Fe2Co3Pd (P4mm)

This crystal was modelled from Fe2Co3Ni (Cmm2; itself made from Fe by substitution) by replacing Ni by Pd.

r2SCAN: meta-GGA DFT (our DFT code), gave the structure
PBEsol: plane-wave DFT (our DFT code), relaxed for itself
SevenNet-0: machine-learned potential, relaxed for itself

Computing times, on virtual CPUs of a shared Intel Xeon server
Method | k-points | One run
r2SCAN (our DFT code) | 15×15×3 | 3.6 min on 2 CPUs
PBEsol (our DFT code) | 15×15×3 | 5 min on 1 CPU
r2SCAN+rVV10 (our DFT code) | 15×15×3 | 2.5 min on 2 CPUs
HSE06 (our DFT code) | 12×12×3 | 3.5 min on 12 CPUs
SevenNet-0 | n/a | under 1 s on 1 CPU
One run is the wall time to compute the 6-atom cell from scratch, at fixed geometry with those k-points, plus any analysis of its bands, orbitals and charges, which differs between methods.

The cell's proportions changed by 24% as it relaxed. r2SCAN tends to overstate a metal's moments. The density of states is a broadened average over interpolated bands, and can be 20% or more from the value at the Fermi level itself. Bulk Fe2Co3Pd was computed with parallel spins. At its relaxed geometry under PBEsol, the lower of two antiparallel starts ends within 15 meV per magnetic atom, so the true order is left open.

data_Fe2Co3Pd
_symmetry_space_group_name_H-M 'P4mm'
_symmetry_Int_Tables_number 99
_cell_length_a 2.798
_cell_length_b 2.798
_cell_length_c 9.252
_cell_angle_alpha 90
_cell_angle_beta 90
_cell_angle_gamma 90
loop_
_atom_site_label
_atom_site_fract_x
_atom_site_fract_y
_atom_site_fract_z
Fe1 0.5 0.5 0.1481
Fe2 0 0 0.3176
Co1 0 0 0.9957
Co2 0 0 0.6971
Co3 0.5 0.5 0.8371
Pd1 0.5 0.5 0.5043

At 0 K, r2SCAN finds no imaginary vibration at the zone centre.

Formation energy (eV/atom): r2SCAN gives −0.053, PBEsol gives 0.059, SevenNet-0 gives 0.074
Spin moment per atom (μB): r2SCAN gives 2.01, PBEsol gives 1.80
Volume per atom (Å³): r2SCAN gives 12.07, PBEsol gives 11.58, SevenNet-0 gives 12.24
Bulk modulus (GPa): PBEsol gives 213, SevenNet-0 gives 105
Density of states at E_F (states/eV per atom): r2SCAN gives 0.86, PBEsol gives 0.90

It has no band gap in r2SCAN, and the states at the Fermi level are mainly Co d and Fe d. BLYP in the program VASP disagrees on the density of states at E_F, giving 1.13 states/eV per atom.